Computed properties of Mg2PBr (R-3m)

The starting structure is that of MgS (Fm-3m), with S replaced by equal parts of P and Br in one ordered arrangement.

Method
Structure relaxed by PBE in the program VASP. Also run on that structure: the hybrid HSE06@PBE (GPAW). Relaxed separately: the machine-learned potential MACE-MPA-0.

Computing times, on virtual CPUs of a shared server
Method | k-points | One run
PBE (VASP) | 11×11×11 | not given
HSE06@PBE (GPAW) | 6×6×6 | 12 min on 2 CPUs
MACE-MPA-0 | n/a | under 1 s on 1 CPU
One run is the wall time to compute the 4-atom cell from scratch, at fixed geometry with those k-points, plus any analysis of its bands, orbitals and charges, which differs between methods.

A machine-learned potential finds that this structure, once disturbed, distorts and gains at least 34 meV per atom. The formation energy's elemental references include the Br2 molecule and orthorhombic P.

Structure
The crystal is trigonal (R-3m). Its primitive cell in extended XYZ format, in Å:
4
Lattice="-1.9678 3.4084 0 1.9678 3.4084 0 -1.9678 -1.1361 -6.5182" pbc="T T T"
Mg 0 2.272 -1.199
Mg -1.968 3.408 -5.32
P 0 0 0
Br -1.968 1.136 -3.259

Mg has 3 Br at 3.07 and 3 P at 2.57 Å.

Stability
At 0 K, MACE-MPA-0 finds it unstable, with imaginary vibration at the zone centre (down to 44i cm⁻¹).

Properties
Property | Method and value
Band gap (eV) | PBE gives 1.08, HSE06@PBE gives 1.87
Formation energy (eV/atom) | PBE gives −0.945, MACE-MPA-0 gives −0.966
Volume per atom (Å³) | PBE gives 21.86, MACE-MPA-0 gives 22.01
Bulk modulus (GPa) | MACE-MPA-0 gives 49
Harmonic-mean electron mass (m_e) | PBE gives 0.310

In PBE the gap is indirect; the valence edge is mainly P p; the conduction edge is mainly Mg s.